Computed properties of Fe2Ru9Pd (P4/mmm)

Fe2Ru9Pd was built from Fe2Ni9Cu (P4/mmm) by replacing Ni by Ru, then replacing Cu by Pd.

We optimised the atoms and lattice with plane-wave r2SCAN in VASP, keeping the symmetry. We then ran rMS-RPBEl (VASP) on the result. For comparison we relaxed it with PBEsol (VASP) and the machine-learned potential PET-OMat-S.

Computing times, on virtual CPUs of a shared Intel Xeon server
Method | k-points | One run
r2SCAN (VASP) | 8×8×3 | 5.7 min on 16 CPUs
PBEsol (VASP) | 8×8×3 | 2.9 min on 12 CPUs
rMS-RPBEl (VASP) | 8×8×3 | 11 min on 8 CPUs
PET-OMat-S | n/a | under 1 s on 1 CPU
One run is the wall time to compute the 12-atom cell from scratch, at fixed geometry with those k-points, plus any analysis of its bands, orbitals and charges, which differs between methods.

r2SCAN tends to overstate a metal's moments. rMS-RPBEl is a regularised meta-GGA “made simple”, meant for molecules on metals. The density of states is a broadened average over interpolated bands, and can be 20% or more from the value at the Fermi level itself. The spins were started parallel, and another order may lie lower. The k-mesh alone can make changes of about 3% in the density of states, so its trend here is hardly resolved.

Property | Method and value
Formation energy (eV/atom) | PBEsol gives 0.162, PET-OMat-S gives 0.183
Spin moment per atom (μB) | PBEsol gives 0.10, rMS-RPBEl gives 0.16
Volume per atom (Å³) | PBEsol gives 12.97, PET-OMat-S gives 13.42
Bulk modulus (GPa) | PET-OMat-S gives 234
Density of states within 0.4 eV of E_F (states/eV per atom) | PBEsol gives 1.12, rMS-RPBEl gives 1.06

At 0 K, PET-OMat-S finds no imaginary vibration in a supercell of 48 atoms. In r2SCAN it is unstable against its elements.

The crystal is tetragonal (P4/mmm). Its primitive cell in extended XYZ format, in Å:
12
Lattice="-3.7831 0 0 0 -3.7831 0 0 0 11.3002" pbc="T T T"
Fe 0 0 3.773
Fe 0 0 7.527
Ru -1.892 -1.892 0
Ru 0 -1.892 5.65
Ru -1.892 0 5.65
Ru -1.892 -1.892 3.784
Ru -1.892 -1.892 7.516
Ru 0 -1.892 1.944
Ru 0 -1.892 9.357
Ru -1.892 0 1.944
Ru -1.892 0 9.357
Pd 0 0 0